Relaxed structures: AlCu

One point defect at a time was put into strained AlCu: Al vacancy; Cu vacancy. The perfect cell has 32 atoms. Its lattice was held, and the atoms relaxed.

AlCu (P4/mmm), under +1.5% of biaxial strain in the (001) plane, relaxed in PBEsol (Quantum ESPRESSO):
{"group": "P4/mmm", "cell": {"a": 2.86, "c": 3.21}, "sites": [["Al", "1a", 0, 0, 0], ["Cu", "1d", 0.5, 0.5, 0.5]]}

A neutral Al vacancy in AlCu (P4/mmm), under +1.5% of biaxial strain in the (001) plane, 32-atom cell, relaxed in PBEsol (Quantum ESPRESSO):
{"group": "I4/mmm", "cell": {"a": 8.09, "c": 12.838}, "sites": [["Al", "2b", 0, 0, 0.5], ["Al", "4c", 0, 0.5, 0], ["Al", "4d", 0, 0.5, 0.25], ["Al", "4e", 0, 0, 0.2443], ["Al", "8f", 0.25, 0.25, 0.25], ["Al", "8h", 0.247, 0.247, 0], ["Cu", "16n", 0, 0.2456, 0.1212], ["Cu", "16n", 0, 0.2463, 0.3741]]}

A neutral Cu vacancy in AlCu (P4/mmm), under +1.5% of biaxial strain in the (001) plane, 32-atom cell, relaxed in PBEsol (Quantum ESPRESSO):
{"group": "I4/mmm", "cell": {"a": 8.09, "c": 12.838}, "sites": [["Al", "16n", 0, 0.246, 0.3818], ["Al", "16n", 0, 0.2478, 0.1289], ["Cu", "2a", 0, 0, 0], ["Cu", "4c", 0, 0.5, 0], ["Cu", "4d", 0, 0.5, 0.25], ["Cu", "4e", 0, 0, 0.2605], ["Cu", "8f", 0.25, 0.25, 0.25], ["Cu", "8h", 0.2444, 0.2444, 0]]}
